Relaxed structures: Cs2AgAuTe2

Films of Cs2AgAuTe2 with (11-20) faces were cut to different thicknesses. Each has the bulk's composition, and bare surfaces. The in-plane lattice was held at the bulk's, and all atoms relaxed.

The (11-20) surface of Cs2AgAuTe2 (P-6m2), 4.7 Å film, relaxed in r2SCAN (VASP):
12
Lattice="11.2617 0 0 0 8.3031 0 0 0 15.3723" pbc="T T F"
Te 5.631 0.506 6.118
Te 0 7.427 6.141
Cs 2.869 4.423 6.295
Cs 8.393 4.423 6.295
Ag 0 1.45 7.354
Au 5.631 6.681 7.62
Au 5.631 2.529 7.752
Ag 0 5.601 8.019
Cs 2.869 0.271 9.078
Cs 8.393 0.271 9.078
Te 0 3.276 9.232
Te 5.631 4.658 9.254

The (11-20) surface of Cs2AgAuTe2 (P-6m2), 4.7 Å film, relaxed in PBEsol (VASP):
12
Lattice="11.0691 0 0 0 8.1903 0 0 0 15.3723" pbc="T T F"
Te 5.535 0.441 6.105
Te 0 7.377 6.14
Cs 2.818 4.364 6.358
Cs 8.251 4.364 6.358
Ag 0 1.479 7.365
Au 5.535 6.545 7.639
Au 5.535 2.45 7.733
Ag 0 5.575 8.008
Cs 2.818 0.269 9.014
Cs 8.251 0.269 9.014
Te 0 3.282 9.232
Te 5.535 4.536 9.267

The (11-20) surface of Cs2AgAuTe2 (P-6m2), 7.1 Å film, relaxed in r2SCAN (VASP):
18
Lattice="11.2617 0 0 0 8.3031 0 0 0 17.7446" pbc="T T F"
Te 5.631 1.429 6.295
Cs 2.838 4.224 6.293
Cs 8.424 4.224 6.293
Te 0 6.853 6.274
Ag 0 1.029 7.17
Au 5.631 7.268 7.184
Au 5.631 2.066 8.872
Te 0 3.089 8.872
Te 5.631 5.237 8.872
Ag 0 6.031 8.872
Cs 2.8 8.276 8.872
Cs 8.462 8.276 8.872
Ag 0 1.029 10.574
Au 5.631 7.268 10.561
Te 5.631 1.429 11.45
Cs 2.838 4.224 11.451
Cs 8.424 4.224 11.451
Te 0 6.853 11.471

The (11-20) surface of Cs2AgAuTe2 (P-6m2), 7.1 Å film, relaxed in PBEsol (VASP):
18
Lattice="11.0691 0 0 0 8.1903 0 0 0 17.7446" pbc="T T F"
Te 5.535 1.414 6.331
Cs 2.78 4.157 6.344
Cs 8.289 4.157 6.344
Te 0 6.747 6.305
Ag 0 1.004 7.219
Au 5.535 7.152 7.212
Au 5.535 2.155 8.872
Te 0 3.07 8.872
Te 5.535 5.11 8.872
Ag 0 5.946 8.872
Cs 2.774 8.179 8.872
Cs 8.295 8.179 8.872
Ag 0 1.004 10.526
Au 5.535 7.152 10.532
Te 5.535 1.414 11.413
Cs 2.78 4.157 11.401
Cs 8.289 4.157 11.401
Te 0 6.747 11.439

The (11-20) surface of Cs2AgAuTe2 (P-6m2), 9.5 Å film, relaxed in r2SCAN (VASP):
24
Lattice="11.2617 0 0 0 8.3031 0 0 0 20.1169" pbc="T T F"
Cs 2.81 4.242 6.234
Cs 8.452 4.242 6.234
Te 0 6.806 6.246
Te 5.631 1.627 6.288
Ag 0 0.978 7.075
Au 5.631 7.494 7.185
Te 5.631 5.394 8.73
Ag 0 5.771 8.776
Au 5.631 2.114 8.886
Te 0 2.928 8.851
Cs 2.786 8.263 8.968
Cs 8.476 8.263 8.968
Cs 2.786 4.111 11.149
Cs 8.476 4.111 11.149
Au 5.631 6.265 11.231
Ag 0 1.62 11.341
Te 0 7.08 11.266
Te 5.631 1.243 11.387
Au 5.631 3.343 12.932
Ag 0 5.129 13.042
Te 5.631 5.778 13.829
Cs 2.81 0.09 13.883
Cs 8.452 0.09 13.883
Te 0 2.655 13.871

The (11-20) surface of Cs2AgAuTe2 (P-6m2), 9.5 Å film, relaxed in PBEsol (VASP):
24
Lattice="11.0691 0 0 0 8.1903 0 0 0 20.1169" pbc="T T F"
Te 5.535 1.463 6.326
Cs 2.801 4.164 6.348
Cs 8.268 4.164 6.348
Te 0 6.69 6.301
Ag 0 0.964 7.111
Au 5.535 7.232 7.22
Au 5.535 2.431 8.803
Ag 0 5.686 8.807
Cs 2.753 -0.001 8.923
Cs 8.316 -0.001 8.923
Te 0 2.897 8.882
Te 5.535 5.262 8.921
Te 5.535 1.167 11.196
Cs 2.753 4.094 11.194
Cs 8.316 4.094 11.194
Te 0 6.993 11.235
Ag 0 1.591 11.31
Au 5.535 6.526 11.314
Au 5.535 3.137 12.897
Ag 0 5.059 13.006
Cs 2.801 0.069 13.769
Cs 8.268 0.069 13.769
Te 0 2.595 13.816
Te 5.535 5.558 13.791
